Relaxed structures: Sr2InBi5

Shear strain was applied to Sr2InBi5 between [100] and [010]. The strain is the decrease of the right angle between them, in hundredths of a radian. Only the atoms relaxed in the strained cells.

Sr2InBi5 (Cmmm), relaxed in HISS (doubtful: it relaxed to a cell whose proportions differ from the given one's by over 8%):
{"group": "Cmmm", "cell": {"a": 9.38, "b": 10.034, "c": 5.295}, "sites": [["Bi", "2d", 0, 0, 0.5], ["Bi", "4f", 0.25, 0.25, 0.5], ["Bi", "4g", 0.2339, 0.5, 0], ["In", "2c", 0, 0.5, 0.5], ["Sr", "4i", 0, 0.2358, 0]]}

Sr2InBi5 (Cmmm), +2.25% shear strain between [100] and [010], relaxed in r2SCAN:
{"group": "P2/m", "cell": {"a": 6.994, "b": 5.075, "c": 7.153, "beta": 93.08}, "sites": [["Bi", "1b", 0, 0.5, 0], ["Bi", "1e", 0.5, 0.5, 0], ["Bi", "1f", 0, 0.5, 0.5], ["Bi", "2m", 0.2622, 0, 0.2616], ["In", "1h", 0.5, 0.5, 0.5], ["Sr", "2m", 0.2398, 0, 0.7594]]}

Sr2InBi5 (Cmmm), +2.25% shear strain between [100] and [010], relaxed in PBEsol:
{"group": "P2/m", "cell": {"a": 6.923, "b": 4.969, "c": 7.08, "beta": 92.15}, "sites": [["Bi", "1b", 0, 0.5, 0], ["Bi", "1e", 0.5, 0.5, 0], ["Bi", "1f", 0, 0.5, 0.5], ["Bi", "2m", 0.2577, 0, 0.2576], ["In", "1h", 0.5, 0.5, 0.5], ["Sr", "2m", 0.2438, 0, 0.7557]]}

Sr2InBi5 (Cmmm), +2.25% shear strain between [100] and [010], relaxed in HISS (doubtful: it relaxed to a cell whose proportions differ from the given one's by over 8%):
{"group": "P2/m", "cell": {"a": 6.791, "b": 5.293, "c": 6.946, "beta": 93.87}, "sites": [["Bi", "1b", 0, 0.5, 0], ["Bi", "1e", 0.5, 0.5, 0], ["Bi", "1f", 0, 0.5, 0.5], ["Bi", "2m", 0.2679, 0, 0.2645], ["In", "1h", 0.5, 0.5, 0.5], ["Sr", "2m", 0.2343, 0, 0.7633]]}

Sr2InBi5 (Cmmm), +2.25% shear strain between [100] and [010], relaxed in HSE06:
{"group": "P2/m", "cell": {"a": 6.809, "b": 5.296, "c": 6.963, "beta": 93.78}, "sites": [["Bi", "1b", 0, 0.5, 0], ["Bi", "1e", 0.5, 0.5, 0], ["Bi", "1f", 0, 0.5, 0.5], ["Bi", "2m", 0.2669, 0, 0.2635], ["In", "1h", 0.5, 0.5, 0.5], ["Sr", "2m", 0.2353, 0, 0.7623]]}

Sr2InBi5 (Cmmm), +4.5% shear strain between [100] and [010], relaxed in r2SCAN:
{"group": "P2/m", "cell": {"a": 6.914, "b": 5.075, "c": 7.232, "beta": 93.08}, "sites": [["Bi", "1b", 0, 0.5, 0], ["Bi", "1e", 0.5, 0.5, 0], ["Bi", "1f", 0, 0.5, 0.5], ["Bi", "2m", 0.2628, 0, 0.2617], ["In", "1h", 0.5, 0.5, 0.5], ["Sr", "2m", 0.239, 0, 0.7593]]}

Sr2InBi5 (Cmmm), +4.5% shear strain between [100] and [010], relaxed in PBEsol:
{"group": "P2/m", "cell": {"a": 6.844, "b": 4.969, "c": 7.159, "beta": 92.15}, "sites": [["Bi", "1b", 0, 0.5, 0], ["Bi", "1e", 0.5, 0.5, 0], ["Bi", "1f", 0, 0.5, 0.5], ["Bi", "2m", 0.2579, 0, 0.2577], ["In", "1h", 0.5, 0.5, 0.5], ["Sr", "2m", 0.2435, 0, 0.7556]]}

Sr2InBi5 (Cmmm), +4.5% shear strain between [100] and [010], relaxed in HISS (doubtful: it relaxed to a cell whose proportions differ from the given one's by over 8%):
{"group": "P2/m", "cell": {"a": 6.714, "b": 5.293, "c": 7.023, "beta": 93.87}, "sites": [["Bi", "1b", 0, 0.5, 0], ["Bi", "1e", 0.5, 0.5, 0], ["Bi", "1f", 0, 0.5, 0.5], ["Bi", "2m", 0.2694, 0, 0.2628], ["In", "1h", 0.5, 0.5, 0.5], ["Sr", "2m", 0.2329, 0, 0.7625]]}

Sr2InBi5 (Cmmm), +4.5% shear strain between [100] and [010], relaxed in HSE06:
{"group": "P2/m", "cell": {"a": 6.732, "b": 5.296, "c": 7.041, "beta": 93.78}, "sites": [["Bi", "1b", 0, 0.5, 0], ["Bi", "1e", 0.5, 0.5, 0], ["Bi", "1f", 0, 0.5, 0.5], ["Bi", "2m", 0.2683, 0, 0.2614], ["In", "1h", 0.5, 0.5, 0.5], ["Sr", "2m", 0.2339, 0, 0.7612]]}

Sr2InBi5 (Cmmm), +6.75% shear strain between [100] and [010], relaxed in r2SCAN:
{"group": "P2/m", "cell": {"a": 6.835, "b": 5.075, "c": 7.312, "beta": 93.08}, "sites": [["Bi", "1b", 0, 0.5, 0], ["Bi", "1e", 0.5, 0.5, 0], ["Bi", "1f", 0, 0.5, 0.5], ["Bi", "2m", 0.2637, 0, 0.2621], ["In", "1h", 0.5, 0.5, 0.5], ["Sr", "2m", 0.2381, 0, 0.7595]]}

Sr2InBi5 (Cmmm), +6.75% shear strain between [100] and [010], relaxed in PBEsol:
{"group": "P2/m", "cell": {"a": 6.765, "b": 4.969, "c": 7.237, "beta": 92.16}, "sites": [["Bi", "1b", 0, 0.5, 0], ["Bi", "1e", 0.5, 0.5, 0], ["Bi", "1f", 0, 0.5, 0.5], ["Bi", "2m", 0.2582, 0, 0.258], ["In", "1h", 0.5, 0.5, 0.5], ["Sr", "2m", 0.2429, 0, 0.7556]]}

Sr2InBi5 (Cmmm), +6.75% shear strain between [100] and [010], relaxed in HISS (doubtful: it relaxed to a cell whose proportions differ from the given one's by over 8%):
{"group": "P2/m", "cell": {"a": 6.637, "b": 5.293, "c": 7.1, "beta": 93.87}, "sites": [["Bi", "1b", 0, 0.5, 0], ["Bi", "1e", 0.5, 0.5, 0], ["Bi", "1f", 0, 0.5, 0.5], ["Bi", "2m", 0.2721, 0, 0.2569], ["In", "1h", 0.5, 0.5, 0.5], ["Sr", "2m", 0.23, 0, 0.7577]]}

Sr2InBi5 (Cmmm), +6.75% shear strain between [100] and [010], relaxed in HSE06:
{"group": "P2/m", "cell": {"a": 6.654, "b": 5.296, "c": 7.118, "beta": 93.79}, "sites": [["Bi", "1b", 0, 0.5, 0], ["Bi", "1e", 0.5, 0.5, 0], ["Bi", "1f", 0, 0.5, 0.5], ["Bi", "2m", 0.2702, 0, 0.2568], ["In", "1h", 0.5, 0.5, 0.5], ["Sr", "2m", 0.2318, 0, 0.7576]]}
